Relaxed structures: Li2TaNbO6

Biaxial strain was applied to Li2TaNbO6 in the (0001) plane. Positive strain is tensile. The atoms and the rest of the lattice relaxed, so that the only stress is the imposed one.

Li2TaNbO6 (R3), relaxed in LAK (VASP):
{"group": "R3", "cell": {"a": 5.178, "c": 14.029}, "sites": [["Li", "3a", 0, 0, 0.2833], ["Li", "3a", 0, 0, 0.7789], ["Nb", "3a", 0, 0, 0.4997], ["O", "9b", 0.0426, 0.342, 0.0632], ["O", "9b", 0.0444, 0.6986, 0.5644], ["Ta", "3a", 0, 0, 0.9989]]}

Li2TaNbO6 (R3), relaxed in AM05 (SIESTA):
{"group": "R3", "cell": {"a": 5.175, "c": 13.792}, "sites": [["Li", "3a", 0, 0, 0.2223], ["Li", "3a", 0, 0, 0.7188], ["Nb", "3a", 0, 0, 0.502], ["O", "9b", 0.0104, 0.3846, 0.2687], ["O", "9b", 0.0108, 0.6249, 0.7682], ["Ta", "3a", 0, 0, 0.0025]]}

Li2TaNbO6 (R3), +0.8% biaxial strain in the (0001) plane, relaxed in r2SCAN (VASP):
{"group": "R3", "cell": {"a": 5.174, "c": 13.784}, "sites": [["Li", "3a", 0, 0, 0.2834], ["Li", "3a", 0, 0, 0.7776], ["Nb", "3a", 0, 0, 0.4987], ["O", "9b", 0.0478, 0.344, 0.0642], ["O", "9b", 0.0484, 0.7054, 0.5646], ["Ta", "3a", 0, 0, 0.9977]]}

Li2TaNbO6 (R3), +0.8% biaxial strain in the (0001) plane, relaxed in LAK (VASP):
{"group": "R3", "cell": {"a": 5.219, "c": 13.964}, "sites": [["Li", "3a", 0, 0, 0.2219], ["Li", "3a", 0, 0, 0.7171], ["Nb", "3a", 0, 0, 0.5001], ["O", "9b", 0.0081, 0.3786, 0.27], ["O", "9b", 0.012, 0.6315, 0.7688], ["Ta", "3a", 0, 0, 0.0009]]}

Li2TaNbO6 (R3), +0.8% biaxial strain in the (0001) plane, relaxed in AM05 (SIESTA):
{"group": "R3", "cell": {"a": 5.217, "c": 13.725}, "sites": [["Li", "3a", 0, 0, 0.28], ["Li", "3a", 0, 0, 0.7766], ["Nb", "3a", 0, 0, 0.4982], ["O", "9b", 0.0542, 0.3431, 0.065], ["O", "9b", 0.0555, 0.7119, 0.5654], ["Ta", "3a", 0, 0, 0.9977]]}

Li2TaNbO6 (R3), +1.6% biaxial strain in the (0001) plane, relaxed in r2SCAN (VASP):
{"group": "R3", "cell": {"a": 5.215, "c": 13.721}, "sites": [["Li", "3a", 0, 0, 0.2826], ["Li", "3a", 0, 0, 0.7777], ["Nb", "3a", 0, 0, 0.4987], ["O", "9b", 0.0506, 0.3434, 0.0643], ["O", "9b", 0.0515, 0.7089, 0.5646], ["Ta", "3a", 0, 0, 0.9979]]}

Li2TaNbO6 (R3), +1.6% biaxial strain in the (0001) plane, relaxed in LAK (VASP):
{"group": "R3", "cell": {"a": 5.261, "c": 13.9}, "sites": [["Li", "3a", 0, 0, 0.2817], ["Li", "3a", 0, 0, 0.7776], ["Nb", "3a", 0, 0, 0.5002], ["O", "9b", 0.0479, 0.3408, 0.0636], ["O", "9b", 0.05, 0.7053, 0.5646], ["Ta", "3a", 0, 0, 0.9994]]}

Li2TaNbO6 (R3), +1.6% biaxial strain in the (0001) plane, relaxed in AM05 (SIESTA):
{"group": "R3", "cell": {"a": 5.258, "c": 13.664}, "sites": [["Li", "3a", 0, 0, 0.2243], ["Li", "3a", 0, 0, 0.7208], ["Nb", "3a", 0, 0, 0.5016], ["O", "9b", 0.0092, 0.3906, 0.2682], ["O", "9b", 0.0097, 0.6176, 0.7677], ["Ta", "3a", 0, 0, 0.0021]]}

Li2TaNbO6 (R3), +2.4% biaxial strain in the (0001) plane, relaxed in r2SCAN (VASP):
{"group": "R3", "cell": {"a": 5.256, "c": 13.661}, "sites": [["Li", "3a", 0, 0, 0.2221], ["Li", "3a", 0, 0, 0.7189], ["Nb", "3a", 0, 0, 0.5012], ["O", "9b", 0.0089, 0.6209, 0.7686], ["O", "9b", 0.0094, 0.3868, 0.2688], ["Ta", "3a", 0, 0, 0.0019]]}

Li2TaNbO6 (R3), +2.4% biaxial strain in the (0001) plane, relaxed in PBEsol (Quantum ESPRESSO):
{"group": "R3", "cell": {"a": 5.257, "c": 13.602}, "sites": [["Li", "3a", 0, 0, 0.2805], ["Li", "3a", 0, 0, 0.7764], ["Nb", "3a", 0, 0, 0.4981], ["O", "9b", 0.0556, 0.3432, 0.0651], ["O", "9b", 0.0567, 0.7144, 0.5653], ["Ta", "3a", 0, 0, 0.9974]]}

Li2TaNbO6 (R3), +2.4% biaxial strain in the (0001) plane, relaxed in LAK (VASP):
{"group": "R3", "cell": {"a": 5.302, "c": 13.843}, "sites": [["Li", "3a", 0, 0, 0.2228], ["Li", "3a", 0, 0, 0.7187], ["Nb", "3a", 0, 0, 0.4997], ["O", "9b", 0.0068, 0.3842, 0.2697], ["O", "9b", 0.0109, 0.6245, 0.7686], ["Ta", "3a", 0, 0, 0.0004]]}

Li2TaNbO6 (R3), +2.4% biaxial strain in the (0001) plane, relaxed in AM05 (SIESTA):
{"group": "R3", "cell": {"a": 5.299, "c": 13.609}, "sites": [["Li", "3a", 0, 0, 0.2247], ["Li", "3a", 0, 0, 0.7211], ["Nb", "3a", 0, 0, 0.5015], ["O", "9b", 0.0087, 0.394, 0.2681], ["O", "9b", 0.0092, 0.6136, 0.7676], ["Ta", "3a", 0, 0, 0.002]]}

Li2TaNbO6 (R3), +2.4% biaxial strain in the (0001) plane, other dimensions held, relaxed in r2SCAN (VASP):
{"group": "R3", "cell": {"a": 5.256, "c": 13.849}, "sites": [["Li", "3a", 0, 0, 0.2227], ["Li", "3a", 0, 0, 0.7163], ["Nb", "3a", 0, 0, 0.501], ["O", "9b", 0.0082, 0.6186, 0.7689], ["O", "9b", 0.009, 0.3882, 0.2693], ["Ta", "3a", 0, 0, 0.002]]}

Li2TaNbO6 (R3), +2.4% biaxial strain in the (0001) plane, other dimensions held, relaxed in PBEsol (Quantum ESPRESSO):
{"group": "R3", "cell": {"a": 5.257, "c": 13.789}, "sites": [["Li", "3a", 0, 0, 0.2821], ["Li", "3a", 0, 0, 0.7774], ["Nb", "3a", 0, 0, 0.4981], ["O", "9b", 0.0574, 0.3428, 0.0646], ["O", "9b", 0.0587, 0.7168, 0.5649], ["Ta", "3a", 0, 0, 0.9973]]}

Li2TaNbO6 (R3), +2.4% biaxial strain in the (0001) plane, other dimensions held, relaxed in LAK (VASP):
{"group": "R3", "cell": {"a": 5.302, "c": 14.029}, "sites": [["Li", "3a", 0, 0, 0.2221], ["Li", "3a", 0, 0, 0.7169], ["Nb", "3a", 0, 0, 0.4997], ["O", "9b", 0.0064, 0.3856, 0.2701], ["O", "9b", 0.0103, 0.6224, 0.7689], ["Ta", "3a", 0, 0, 0.0005]]}

Li2TaNbO6 (R3), +2.4% biaxial strain in the (0001) plane, other dimensions held, relaxed in AM05 (SIESTA):
{"group": "R3", "cell": {"a": 5.299, "c": 13.788}, "sites": [["Li", "3a", 0, 0, 0.2234], ["Li", "3a", 0, 0, 0.719], ["Nb", "3a", 0, 0, 0.5015], ["O", "9b", 0.0085, 0.3961, 0.2687], ["O", "9b", 0.0089, 0.6111, 0.7681], ["Ta", "3a", 0, 0, 0.0021]]}
